Relaxed structures: Sc4Rh7Ge6

The amount of Bi in Sc4Rh7Ge6 was varied, by putting it in place of one Ge atom in cells of 34 and 17 atoms. In each cell the atoms and the lattice relaxed.

Sc4Rh7Ge6 (Im-3m), relaxed in r2SCAN:
{"group": "Im-3m", "cell": {"a": 8.122}, "sites": [["Ge", "12e", 0, 0, 0.3152], ["Rh", "2a", 0, 0, 0], ["Rh", "12d", 0, 0.25, 0.5], ["Sc", "8c", 0.25, 0.25, 0.25]]}

Sc4Rh7Ge6 (Im-3m), relaxed in PBEsol:
{"group": "Im-3m", "cell": {"a": 8.072}, "sites": [["Ge", "12e", 0, 0, 0.3136], ["Rh", "2a", 0, 0, 0], ["Rh", "12d", 0, 0.25, 0.5], ["Sc", "8c", 0.25, 0.25, 0.25]]}

Sc4Rh7Ge6 (Im-3m), relaxed in r2SCAN+SOC:
{"group": "Im-3m", "cell": {"a": 8.122}, "sites": [["Ge", "12e", 0, 0, 0.3151], ["Rh", "2a", 0, 0, 0], ["Rh", "12d", 0, 0.25, 0.5], ["Sc", "8c", 0.25, 0.25, 0.25]]}

Sc4Rh7Ge6 (Im-3m), relaxed in HSE06:
{"group": "Im-3m", "cell": {"a": 8.1}, "sites": [["Ge", "12e", 0, 0, 0.3153], ["Rh", "2a", 0, 0, 0], ["Rh", "12d", 0, 0.25, 0.5], ["Sc", "8c", 0.25, 0.25, 0.25]]}

Sc4Rh7Ge6 (Im-3m), relaxed in HSE12s:
{"group": "Im-3m", "cell": {"a": 8.086}, "sites": [["Ge", "12e", 0, 0, 0.3158], ["Rh", "2a", 0, 0, 0], ["Rh", "12d", 0, 0.25, 0.5], ["Sc", "8c", 0.25, 0.25, 0.25]]}

Bi substituting for Ge in Sc4Rh7Ge6 (Im-3m), 8.33% Bi, relaxed in r2SCAN:
{"group": "P4mm", "cell": {"a": 8.158, "c": 8.213}, "sites": [["Bi", "1a", 0, 0, 0.2924], ["Ge", "1a", 0, 0, 0.672], ["Ge", "1b", 0.5, 0.5, 0.1742], ["Ge", "1b", 0.5, 0.5, 0.8109], ["Ge", "4e", 0, 0.3165, 0.0012], ["Ge", "4f", 0.1844, 0.5, 0.5061], ["Rh", "1a", 0, 0, 0.9684], ["Rh", "1b", 0.5, 0.5, 0.4924], ["Rh", "2c", 0, 0.5, 0.2504], ["Rh", "2c", 0, 0.5, 0.7521], ["Rh", "4e", 0, 0.2552, 0.5018], ["Rh", "4f", 0.2495, 0.5, 0.9976], ["Sc", "4d", 0.2449, 0.2449, 0.7552], ["Sc", "4d", 0.2669, 0.2669, 0.2592]]}

Bi substituting for Ge in Sc4Rh7Ge6 (Im-3m), 8.33% Bi, relaxed in PBEsol:
{"group": "P4mm", "cell": {"a": 8.106, "c": 8.165}, "sites": [["Bi", "1a", 0, 0, 0.2913], ["Ge", "1a", 0, 0, 0.6721], ["Ge", "1b", 0.5, 0.5, 0.1755], ["Ge", "1b", 0.5, 0.5, 0.8087], ["Ge", "4e", 0, 0.3147, 0.0019], ["Ge", "4f", 0.1861, 0.5, 0.5065], ["Rh", "1a", 0, 0, 0.9683], ["Rh", "1b", 0.5, 0.5, 0.4918], ["Rh", "2c", 0, 0.5, 0.2506], ["Rh", "2c", 0, 0.5, 0.7525], ["Rh", "4e", 0, 0.2554, 0.5015], ["Rh", "4f", 0.2496, 0.5, 0.9974], ["Sc", "4d", 0.2444, 0.2444, 0.7555], ["Sc", "4d", 0.2668, 0.2668, 0.2589]]}

Bi substituting for Ge in Sc4Rh7Ge6 (Im-3m), 8.33% Bi, relaxed in r2SCAN+SOC:
{"group": "P4mm", "cell": {"a": 8.157, "c": 8.213}, "sites": [["Bi", "1a", 0, 0, 0.2923], ["Ge", "1a", 0, 0, 0.6723], ["Ge", "1b", 0.5, 0.5, 0.1745], ["Ge", "1b", 0.5, 0.5, 0.8109], ["Ge", "4e", 0, 0.3165, 0.001], ["Ge", "4f", 0.1845, 0.5, 0.506], ["Rh", "1a", 0, 0, 0.9684], ["Rh", "1b", 0.5, 0.5, 0.4926], ["Rh", "2c", 0, 0.5, 0.2503], ["Rh", "2c", 0, 0.5, 0.752], ["Rh", "4e", 0, 0.255, 0.5019], ["Rh", "4f", 0.2496, 0.5, 0.9977], ["Sc", "4d", 0.245, 0.245, 0.7552], ["Sc", "4d", 0.2668, 0.2668, 0.2592]]}

Bi substituting for Ge in Sc4Rh7Ge6 (Im-3m), 8.33% Bi, relaxed in HSE06:
{"group": "P4mm", "cell": {"a": 8.135, "c": 8.186}, "sites": [["Bi", "1a", 0, 0, 0.2929], ["Ge", "1a", 0, 0, 0.6721], ["Ge", "1b", 0.5, 0.5, 0.1736], ["Ge", "1b", 0.5, 0.5, 0.8103], ["Ge", "4e", 0, 0.3166, 0.0014], ["Ge", "4f", 0.1841, 0.5, 0.5064], ["Rh", "1a", 0, 0, 0.9698], ["Rh", "1b", 0.5, 0.5, 0.4917], ["Rh", "2c", 0, 0.5, 0.2503], ["Rh", "2c", 0, 0.5, 0.752], ["Rh", "4e", 0, 0.2548, 0.5015], ["Rh", "4f", 0.2496, 0.5, 0.9975], ["Sc", "4d", 0.2448, 0.2448, 0.7554], ["Sc", "4d", 0.2668, 0.2668, 0.2591]]}

Bi substituting for Ge in Sc4Rh7Ge6 (Im-3m), 8.33% Bi, relaxed in HSE12s:
{"group": "P4mm", "cell": {"a": 8.122, "c": 8.17}, "sites": [["Bi", "1a", 0, 0, 0.2934], ["Ge", "1a", 0, 0, 0.6721], ["Ge", "1b", 0.5, 0.5, 0.1731], ["Ge", "1b", 0.5, 0.5, 0.8109], ["Ge", "4e", 0, 0.3172, 0.0014], ["Ge", "4f", 0.1836, 0.5, 0.5062], ["Rh", "1a", 0, 0, 0.9702], ["Rh", "1b", 0.5, 0.5, 0.4919], ["Rh", "2c", 0, 0.5, 0.2505], ["Rh", "2c", 0, 0.5, 0.752], ["Rh", "4e", 0, 0.2547, 0.5016], ["Rh", "4f", 0.2496, 0.5, 0.9975], ["Sc", "4d", 0.2449, 0.2449, 0.7554], ["Sc", "4d", 0.2665, 0.2665, 0.2587]]}

Bi substituting for Ge in Sc4Rh7Ge6 (Im-3m), 16.7% Bi, relaxed in r2SCAN:
{"group": "I4mm", "cell": {"a": 8.193, "c": 8.303}, "sites": [["Bi", "2a", 0, 0, 0.2908], ["Ge", "2a", 0, 0, 0.6659], ["Ge", "8d", 0, 0.3171, 0.005], ["Rh", "2a", 0, 0, 0.9656], ["Rh", "4b", 0, 0.5, 0.2519], ["Rh", "8d", 0, 0.2554, 0.5016], ["Sc", "8c", 0.2312, 0.2312, 0.7619]]}

Bi substituting for Ge in Sc4Rh7Ge6 (Im-3m), 16.7% Bi, relaxed in PBEsol:
{"group": "I4mm", "cell": {"a": 8.137, "c": 8.255}, "sites": [["Bi", "2a", 0, 0, 0.2896], ["Ge", "2a", 0, 0, 0.6661], ["Ge", "8d", 0, 0.3151, 0.0058], ["Rh", "2a", 0, 0, 0.9654], ["Rh", "4b", 0, 0.5, 0.2523], ["Rh", "8d", 0, 0.2556, 0.5011], ["Sc", "8c", 0.2312, 0.2312, 0.7617]]}

Bi substituting for Ge in Sc4Rh7Ge6 (Im-3m), 16.7% Bi, relaxed in r2SCAN+SOC:
{"group": "I4mm", "cell": {"a": 8.191, "c": 8.302}, "sites": [["Bi", "2a", 0, 0, 0.2908], ["Ge", "2a", 0, 0, 0.6665], ["Ge", "8d", 0, 0.3172, 0.0048], ["Rh", "2a", 0, 0, 0.9658], ["Rh", "4b", 0, 0.5, 0.2518], ["Rh", "8d", 0, 0.2553, 0.5017], ["Sc", "8c", 0.2315, 0.2315, 0.7618]]}

Bi substituting for Ge in Sc4Rh7Ge6 (Im-3m), 16.7% Bi, relaxed in HSE06:
{"group": "I4mm", "cell": {"a": 8.169, "c": 8.269}, "sites": [["Bi", "2a", 0, 0, 0.2911], ["Ge", "2a", 0, 0, 0.6657], ["Ge", "8d", 0, 0.3174, 0.0054], ["Rh", "2a", 0, 0, 0.9669], ["Rh", "4b", 0, 0.5, 0.2518], ["Rh", "8d", 0, 0.255, 0.5011], ["Sc", "8c", 0.2314, 0.2314, 0.7617]]}

Bi substituting for Ge in Sc4Rh7Ge6 (Im-3m), 16.7% Bi, relaxed in HSE12s:
{"group": "I4mm", "cell": {"a": 8.156, "c": 8.251}, "sites": [["Bi", "2a", 0, 0, 0.2915], ["Ge", "2a", 0, 0, 0.6656], ["Ge", "8d", 0, 0.318, 0.0054], ["Rh", "2a", 0, 0, 0.9672], ["Rh", "4b", 0, 0.5, 0.2518], ["Rh", "8d", 0, 0.2549, 0.5011], ["Sc", "8c", 0.2316, 0.2316, 0.7615]]}
